Relaxed structures: ZnSnP2

The amount of In in ZnSnP2 was varied, by putting it in place of one Zn atom in cells of 40 and 16 atoms. In each cell the atoms and the lattice relaxed.

ZnSnP2 (I-42d), relaxed in r2SCAN+rVV10+SOC:
{"group": "I-42d", "cell": {"a": 5.629, "c": 11.286}, "sites": [["P", "8d", 0.2276, 0.75, 0.125], ["Sn", "4b", 0, 0, 0.5], ["Zn", "4a", 0, 0, 0]]}

In substituting for Zn in ZnSnP2 (I-42d), 10% In, relaxed in r2SCAN:
{"group": "I-4", "cell": {"a": 12.724, "c": 11.409}, "sites": [["In", "2c", 0, 0.5, 0.25], ["P", "8g", 0.0396, 0.1448, 0.8744], ["P", "8g", 0.0455, 0.659, 0.6259], ["P", "8g", 0.0574, 0.6503, 0.117], ["P", "8g", 0.0601, 0.154, 0.3756], ["P", "8g", 0.2414, 0.7455, 0.8739], ["Sn", "2b", 0, 0, 0.5], ["Sn", "2d", 0, 0.5, 0.75], ["Sn", "8g", 0.0996, 0.8037, 0.2521], ["Sn", "8g", 0.103, 0.2983, 0.9966], ["Zn", "2a", 0, 0, 0], ["Zn", "8g", 0.0992, 0.2967, 0.5033], ["Zn", "8g", 0.1004, 0.7996, 0.7499]]}

In substituting for Zn in ZnSnP2 (I-42d), 10% In, relaxed in PBEsol:
{"group": "I-4", "cell": {"a": 12.659, "c": 11.362}, "sites": [["In", "2c", 0, 0.5, 0.25], ["P", "8g", 0.0385, 0.1442, 0.8744], ["P", "8g", 0.045, 0.66, 0.6259], ["P", "8g", 0.0582, 0.6498, 0.1165], ["P", "8g", 0.0612, 0.1545, 0.3756], ["P", "8g", 0.2404, 0.745, 0.8738], ["Sn", "2b", 0, 0, 0.5], ["Sn", "2d", 0, 0.5, 0.75], ["Sn", "8g", 0.0996, 0.8038, 0.2521], ["Sn", "8g", 0.1031, 0.2982, 0.9965], ["Zn", "2a", 0, 0, 0], ["Zn", "8g", 0.0991, 0.2966, 0.5033], ["Zn", "8g", 0.1004, 0.7996, 0.7499]]}

In substituting for Zn in ZnSnP2 (I-42d), 10% In, relaxed in r2SCAN+rVV10+SOC:
{"group": "I-4", "cell": {"a": 12.669, "c": 11.36}, "sites": [["In", "2c", 0, 0.5, 0.25], ["P", "8g", 0.0393, 0.1447, 0.8744], ["P", "8g", 0.0454, 0.6592, 0.6259], ["P", "8g", 0.0576, 0.6502, 0.1168], ["P", "8g", 0.0604, 0.1541, 0.3756], ["P", "8g", 0.2413, 0.7454, 0.8738], ["Sn", "2b", 0, 0, 0.5], ["Sn", "2d", 0, 0.5, 0.75], ["Sn", "8g", 0.0995, 0.8038, 0.2521], ["Sn", "8g", 0.1031, 0.2982, 0.9965], ["Zn", "2a", 0, 0, 0], ["Zn", "8g", 0.0992, 0.2967, 0.5033], ["Zn", "8g", 0.1004, 0.7995, 0.7499]]}

In substituting for Zn in ZnSnP2 (I-42d), 10% In, relaxed in HSE06:
{"group": "I-4", "cell": {"a": 12.747, "c": 11.415}, "sites": [["In", "2c", 0, 0.5, 0.25], ["P", "8g", 0.0414, 0.1458, 0.8745], ["P", "8g", 0.0463, 0.6574, 0.6258], ["P", "8g", 0.0562, 0.6508, 0.118], ["P", "8g", 0.0584, 0.1532, 0.3755], ["P", "8g", 0.2429, 0.7464, 0.8743], ["Sn", "2b", 0, 0, 0.5], ["Sn", "2d", 0, 0.5, 0.75], ["Sn", "8g", 0.0998, 0.8034, 0.2521], ["Sn", "8g", 0.1028, 0.2985, 0.9968], ["Zn", "2a", 0, 0, 0], ["Zn", "8g", 0.0991, 0.2969, 0.5029], ["Zn", "8g", 0.1003, 0.7997, 0.75]]}

In substituting for Zn in ZnSnP2 (I-42d), 25% In, relaxed in r2SCAN:
16
Lattice="-2.8474 2.8473 5.6718 2.8474 -2.8473 5.6718 5.8507 5.8503 0" pbc="T T T"
Sn 2.964 5.811 2.858
P 4.371 4.236 4.25
P 1.557 1.529 4.363
Sn 0.138 5.787 5.636
Sn 5.791 5.836 5.636
Zn 2.931 2.995 5.667
Zn 2.998 8.628 5.667
P 4.299 1.582 7.029
P 7.324 4.346 7.029
P 1.649 4.375 7.117
P 4.279 7.248 7.117
Sn 0.039 2.886 8.442
In 2.886 0.039 8.497
Zn 2.964 5.811 8.499
P 4.405 4.539 9.921
P 1.368 1.396 10.034

In substituting for Zn in ZnSnP2 (I-42d), 25% In, relaxed in PBEsol:
16
Lattice="-2.8484 2.8482 5.6967 2.8484 -2.8482 5.6967 5.7473 5.7471 0" pbc="T T T"
In 0.013 2.861 2.847
Sn 2.886 5.734 2.889
P 4.307 4.146 4.257
P 1.526 1.504 4.373
Zn 2.878 2.941 5.693
Sn 0.085 5.739 5.686
Sn 5.688 5.73 5.686
Zn 2.895 8.528 5.693
P 4.233 1.542 7.047
P 7.236 4.231 7.047
P 1.611 4.313 7.135
P 4.161 7.156 7.135
Sn 0.013 2.861 8.491
Zn 2.886 5.734 8.539
P 4.314 4.474 9.953
P 1.348 1.369 10.07

In substituting for Zn in ZnSnP2 (I-42d), 25% In, relaxed in r2SCAN+rVV10+SOC:
16
Lattice="-2.8351 2.8335 5.652 2.8351 -2.8335 5.652 5.8202 5.8171 0" pbc="T T T"
Sn 2.948 5.78 2.849
P 4.349 4.208 4.234
P 1.549 1.519 4.349
Zn 2.915 2.976 5.648
Sn 0.139 5.755 5.618
Sn 5.757 5.804 5.618
Zn 2.98 8.583 5.648
P 4.278 1.572 7.002
P 7.288 4.32 7.002
P 1.644 4.349 7.094
P 4.251 7.21 7.094
Sn 0.038 2.871 8.411
In 2.873 0.038 8.468
Zn 2.948 5.78 8.47
P 4.381 4.517 9.886
P 1.361 1.39 10.001

In substituting for Zn in ZnSnP2 (I-42d), 25% In, relaxed in HSE06:
16
Lattice="-2.8755 2.8755 5.7474 2.8755 -2.8755 5.7474 5.7748 5.7747 0" pbc="T T T"
Sn 2.893 5.769 2.918
P 4.323 4.209 4.297
P 1.52 1.493 4.385
Zn 2.889 2.95 5.746
Sn 0.061 5.777 5.741
Sn 5.726 5.76 5.741
Zn 2.898 8.588 5.746
P 4.28 1.534 7.125
P 7.257 4.253 7.125
P 1.569 4.331 7.195
P 4.218 7.207 7.195
In 2.881 0.006 8.618
Sn 0.006 2.881 8.575
Zn 2.893 5.769 8.619
P 4.339 4.454 10.045
P 1.367 1.395 10.133
